Relaxed structures: CrPd6Zn

In CrPd6Zn, one Zn atom in 4 was replaced by Ni, Au or Hg. All runs used one cell of 32 atoms, in which the atoms and the lattice relaxed.

CrPd6Zn (Pmmm), spin-polarized, relaxed in PBEsol:
{"group": "Pmmm", "cell": {"a": 3.849, "b": 3.85, "c": 7.649}, "sites": [["Cr", "1a", 0, 0, 0], ["Pd", "1f", 0.5, 0.5, 0], ["Pd", "1h", 0.5, 0.5, 0.5], ["Pd", "2r", 0, 0.5, 0.2466], ["Pd", "2s", 0.5, 0, 0.2466], ["Zn", "1c", 0, 0, 0.5]]}

CrPd6Zn (Pmmm), spin-polarized, relaxed in r2SCAN:
{"group": "Pmmm", "cell": {"a": 3.889, "b": 3.892, "c": 7.728}, "sites": [["Cr", "1a", 0, 0, 0], ["Pd", "1f", 0.5, 0.5, 0], ["Pd", "1h", 0.5, 0.5, 0.5], ["Pd", "2r", 0, 0.5, 0.2502], ["Pd", "2s", 0.5, 0, 0.2502], ["Zn", "1c", 0, 0, 0.5]]}

Ni substituting for Zn in CrPd6Zn (Pmmm), 1 in 4, spin-polarized, relaxed in PBEsol:
32
Lattice="0 7.6798 0 -7.6829 0 0 0 -3.8399 7.6475" pbc="T T T"
Cr -3.841 0 0.011
Pd -5.757 1.919 0
Pd -1.926 1.919 0
Cr 0 3.84 0.012
Pd -5.757 5.761 0
Pd -1.926 5.761 0
Pd -5.762 0 1.897
Pd -1.921 0 1.897
Pd -3.841 1.927 1.901
Pd 0 1.922 1.89
Pd -5.75 3.84 1.895
Pd -1.932 3.84 1.895
Pd -3.841 5.752 1.901
Pd 0 5.758 1.89
Zn -3.841 0 3.825
Zn 0 0 3.826
Pd -5.75 1.937 3.823
Pd -1.932 1.937 3.823
Ni -3.841 3.84 3.809
Zn 0 3.84 3.825
Pd -5.75 5.743 3.823
Pd -1.932 5.743 3.823
Pd -3.841 -1.927 5.746
Pd -3.841 1.927 5.746
Pd 0 -1.92 5.759
Pd -5.76 0 5.751
Pd -1.923 0 5.751
Pd 0 1.92 5.759
Pd -5.749 3.84 5.753
Pd -1.934 3.84 5.753
Cr -3.841 0 7.638
Cr 0 3.84 7.639

Ni substituting for Zn in CrPd6Zn (Pmmm), 1 in 4, spin-polarized, relaxed in r2SCAN (doubtful):
32
Lattice="0 7.7634 0 -7.7656 0 0 0 -3.8817 7.7356" pbc="T T T"
Cr -3.883 0 0.011
Cr 0 0 0.001
Cr 0 3.882 0.004
Pd -3.883 1.944 1.917
Pd -5.824 3.882 1.925
Pd -1.941 3.882 1.925
Pd -3.883 5.819 1.917
Pd -5.823 0 1.954
Pd -1.943 0 1.954
Pd 0 1.938 1.962
Pd 0 5.826 1.962
Zn -3.883 0 3.869
Zn 0 0 3.87
Pd -5.785 1.974 3.866
Pd -1.981 1.974 3.866
Ni -3.883 3.882 3.872
Zn 0 3.882 3.869
Pd -5.785 5.789 3.866
Pd -1.981 5.789 3.866
Pd -3.883 -1.942 5.817
Pd 0 -1.938 5.775
Pd -5.825 0 5.782
Pd -1.941 0 5.782
Pd -3.883 1.942 5.817
Pd 0 1.938 5.775
Pd -5.822 3.882 5.81
Pd -1.944 3.882 5.81
Pd -5.84 -1.941 7.735
Pd -1.926 -1.941 7.735
Cr -3.883 0 7.725
Pd -5.84 1.941 7.735
Pd -1.926 1.941 7.735

Au substituting for Zn in CrPd6Zn (Pmmm), 1 in 4, spin-polarized, relaxed in PBEsol:
{"group": "Cmmm", "cell": {"a": 7.705, "b": 15.402, "c": 7.71}, "sites": [["Au", "2d", 0, 0, 0.5], ["Cr", "4i", 0, 0.2494, 0], ["Cr", "4j", 0, 0.2499, 0.5], ["Pd", "8m", 0.25, 0.25, 0.2502], ["Pd", "8n", 0, 0.1279, 0.2467], ["Pd", "8n", 0, 0.3725, 0.2492], ["Pd", "8o", 0.2458, 0.5, 0.2455], ["Pd", "8p", 0.249, 0.3722, 0], ["Pd", "8q", 0.2465, 0.3723, 0.5], ["Zn", "2a", 0, 0, 0], ["Zn", "2b", 0, 0.5, 0], ["Zn", "2c", 0, 0.5, 0.5]]}

Au substituting for Zn in CrPd6Zn (Pmmm), 1 in 4, spin-polarized, relaxed in r2SCAN:
{"group": "Cmmm", "cell": {"a": 7.78, "b": 15.576, "c": 7.788}, "sites": [["Au", "2d", 0, 0, 0.5], ["Cr", "4i", 0, 0.2494, 0], ["Cr", "4j", 0, 0.2496, 0.5], ["Pd", "8m", 0.25, 0.25, 0.2493], ["Pd", "8n", 0, 0.1264, 0.2459], ["Pd", "8n", 0, 0.374, 0.2492], ["Pd", "8o", 0.2454, 0.5, 0.2462], ["Pd", "8p", 0.2486, 0.3744, 0], ["Pd", "8q", 0.246, 0.3733, 0.5], ["Zn", "2a", 0, 0, 0], ["Zn", "2b", 0, 0.5, 0], ["Zn", "2c", 0, 0.5, 0.5]]}

Hg substituting for Zn in CrPd6Zn (Pmmm), 1 in 4, spin-polarized, relaxed in PBEsol:
{"group": "Cmmm", "cell": {"a": 7.72, "b": 15.415, "c": 7.724}, "sites": [["Cr", "4i", 0, 0.25, 0], ["Cr", "4j", 0, 0.2507, 0.5], ["Hg", "2c", 0, 0.5, 0.5], ["Pd", "8m", 0.25, 0.25, 0.2497], ["Pd", "8n", 0, 0.128, 0.2488], ["Pd", "8n", 0, 0.3716, 0.2454], ["Pd", "8o", 0.2441, 0, 0.2442], ["Pd", "8p", 0.2489, 0.128, 0], ["Pd", "8q", 0.2452, 0.1285, 0.5], ["Zn", "2a", 0, 0, 0], ["Zn", "2b", 0, 0.5, 0], ["Zn", "2d", 0, 0, 0.5]]}

Hg substituting for Zn in CrPd6Zn (Pmmm), 1 in 4, spin-polarized, relaxed in r2SCAN:
{"group": "Cmmm", "cell": {"a": 7.799, "b": 15.585, "c": 7.806}, "sites": [["Cr", "4i", 0, 0.25, 0], ["Cr", "4j", 0, 0.249, 0.5], ["Hg", "2d", 0, 0, 0.5], ["Pd", "8m", 0.25, 0.25, 0.2488], ["Pd", "8n", 0, 0.1268, 0.2443], ["Pd", "8n", 0, 0.3736, 0.2491], ["Pd", "8o", 0.2438, 0.5, 0.2451], ["Pd", "8p", 0.2482, 0.3743, 0], ["Pd", "8q", 0.245, 0.3726, 0.5], ["Zn", "2a", 0, 0, 0], ["Zn", "2b", 0, 0.5, 0], ["Zn", "2c", 0, 0.5, 0.5]]}
